Relaxed structures: LiLuNiSi

In LiLuNiSi, every Si atom was replaced by Ge, Sn or Pb. Each began in the structure of LiLuNiSi, and the atoms and the lattice relaxed within its symmetry.

LiLuNiSi (F-43m), relaxed in LAK (VASP):
{"group": "F-43m", "cell": {"a": 6.147}, "sites": [["Li", "4a", 0, 0, 0], ["Lu", "4c", 0.25, 0.25, 0.25], ["Ni", "4b", 0, 0, 0.5], ["Si", "4d", 0.25, 0.25, 0.75]]}

LiLuNiGe (F-43m), relaxed in LDA (GPAW):
{"group": "F-43m", "cell": {"a": 6.056}, "sites": [["Ge", "4d", 0.25, 0.25, 0.75], ["Li", "4a", 0, 0, 0], ["Lu", "4c", 0.25, 0.25, 0.25], ["Ni", "4b", 0, 0, 0.5]]}

LiLuNiGe (F-43m), relaxed in LAK (VASP):
{"group": "F-43m", "cell": {"a": 6.235}, "sites": [["Ge", "4d", 0.25, 0.25, 0.75], ["Li", "4a", 0, 0, 0], ["Lu", "4c", 0.25, 0.25, 0.25], ["Ni", "4b", 0, 0, 0.5]]}

LiLuNiGe (F-43m), relaxed in HSE06 (our DFT code):
{"group": "F-43m", "cell": {"a": 6.184}, "sites": [["Ge", "4d", 0.25, 0.25, 0.75], ["Li", "4a", 0, 0, 0], ["Lu", "4c", 0.25, 0.25, 0.25], ["Ni", "4b", 0, 0, 0.5]]}

LiLuNiSn (F-43m), relaxed in r2SCAN (our DFT code):
{"group": "F-43m", "cell": {"a": 6.42}, "sites": [["Li", "4a", 0, 0, 0], ["Lu", "4c", 0.25, 0.25, 0.25], ["Ni", "4b", 0, 0, 0.5], ["Sn", "4d", 0.25, 0.25, 0.75]]}

LiLuNiSn (F-43m), relaxed in LDA (GPAW):
{"group": "F-43m", "cell": {"a": 6.295}, "sites": [["Li", "4a", 0, 0, 0], ["Lu", "4c", 0.25, 0.25, 0.25], ["Ni", "4b", 0, 0, 0.5], ["Sn", "4d", 0.25, 0.25, 0.75]]}

LiLuNiSn (F-43m), relaxed in LAK (VASP):
{"group": "F-43m", "cell": {"a": 6.512}, "sites": [["Li", "4a", 0, 0, 0], ["Lu", "4c", 0.25, 0.25, 0.25], ["Ni", "4b", 0, 0, 0.5], ["Sn", "4d", 0.25, 0.25, 0.75]]}

LiLuNiPb (F-43m), relaxed in PBEsol (our DFT code):
{"group": "F-43m", "cell": {"a": 6.467}, "sites": [["Li", "4a", 0, 0, 0], ["Lu", "4c", 0.25, 0.25, 0.25], ["Ni", "4b", 0, 0, 0.5], ["Pb", "4d", 0.25, 0.25, 0.75]]}

LiLuNiPb (F-43m), relaxed in LDA (GPAW):
{"group": "F-43m", "cell": {"a": 6.38}, "sites": [["Li", "4a", 0, 0, 0], ["Lu", "4c", 0.25, 0.25, 0.25], ["Ni", "4b", 0, 0, 0.5], ["Pb", "4d", 0.25, 0.25, 0.75]]}

LiLuNiPb (F-43m), relaxed in LAK (VASP):
{"group": "F-43m", "cell": {"a": 6.611}, "sites": [["Li", "4a", 0, 0, 0], ["Lu", "4c", 0.25, 0.25, 0.25], ["Ni", "4b", 0, 0, 0.5], ["Pb", "4d", 0.25, 0.25, 0.75]]}

LiLuNiGe (F-43m), held on the lattice of LiLuNiSi, spin-polarized, relaxed in r2SCAN (our DFT code):
{"group": "F-43m", "cell": {"a": 6.09}, "sites": [["Ge", "4d", 0.25, 0.25, 0.75], ["Li", "4a", 0, 0, 0], ["Lu", "4c", 0.25, 0.25, 0.25], ["Ni", "4b", 0, 0, 0.5]]}

LiLuNiGe (F-43m), held on the lattice of LiLuNiSi, spin-polarized, relaxed in PBEsol (our DFT code):
{"group": "F-43m", "cell": {"a": 6.057}, "sites": [["Ge", "4d", 0.25, 0.25, 0.75], ["Li", "4a", 0, 0, 0], ["Lu", "4c", 0.25, 0.25, 0.25], ["Ni", "4b", 0, 0, 0.5]]}

LiLuNiGe (F-43m), held on the lattice of LiLuNiSi, spin-polarized, relaxed in LDA (GPAW):
{"group": "F-43m", "cell": {"a": 5.997}, "sites": [["Ge", "4d", 0.25, 0.25, 0.75], ["Li", "4a", 0, 0, 0], ["Lu", "4c", 0.25, 0.25, 0.25], ["Ni", "4b", 0, 0, 0.5]]}

LiLuNiGe (F-43m), held on the lattice of LiLuNiSi, spin-polarized, relaxed in LAK (VASP):
{"group": "F-43m", "cell": {"a": 6.147}, "sites": [["Ge", "4d", 0.25, 0.25, 0.75], ["Li", "4a", 0, 0, 0], ["Lu", "4c", 0.25, 0.25, 0.25], ["Ni", "4b", 0, 0, 0.5]]}
